Crystal record: In2Ga4NAs5 (P3m1)

The starting structure is that of GaAs (P6_3mc), with 1/3 of the Ga replaced by In and 1/6 of the As replaced by N in one ordered arrangement.

The geometry is from PBEsol (VASP, 520 eV cutoff) under symmetry constraints. Values from the machine-learned potential MACE-MPA-0 follow a separate relaxation.

Computing times, on virtual CPUs of a shared server
Method | k-points | One run
PBEsol (VASP) | 10×10×2 | 2.6 min on 8 CPUs
revTPSS (VASP) | 10×10×2 | 20 min on 16 CPUs
MACE-MPA-0 | n/a | under 1 s on 1 CPU
One run is the wall time to compute the 12-atom cell from scratch, at fixed geometry with those k-points, plus any analysis of its bands, orbitals and charges, which differs between methods.

A machine-learned potential finds that this structure, once disturbed, distorts and gains at least 85 meV per atom. The density of states is a broadened average over interpolated bands, and can be 20% or more from the value at the Fermi level itself.

The crystal is trigonal (P3m1). Its primitive cell in fractional coordinates:
a, b, c = 3.975, 3.975, 19.747 Å; α, β, γ = 90°, 90°, 120°
N 0.3333 0.6667 0.4557
Ga 0.3333 0.6667 0.3574
Ga 0.6667 0.3333 0.4777
Ga 0.3333 0.6667 0
Ga 0.6667 0.3333 0.833
As 0.3333 0.6667 0.1236
As 0.6667 0.3333 0.3124
As 0.6667 0.3333 0.6022
As 0.3333 0.6667 0.7906
As 0.6667 0.3333 0.9577
In 0.6667 0.3333 0.1804
In 0.3333 0.6667 0.6574

Method | Formation energy (eV/atom) | Volume per atom (Å³) | Bulk modulus (GPa) | Density of states within 0.4 eV of E_F (states/eV per atom)
PBEsol | −0.094 | 22.52 | n/a | 0.10
MACE-MPA-0 | −0.140 | 23.61 | 59 | n/a

It has no band gap in PBEsol.

At 0 K, MACE-MPA-0 finds it unstable, with imaginary vibration in a supercell of 48 atoms (down to 100i cm⁻¹).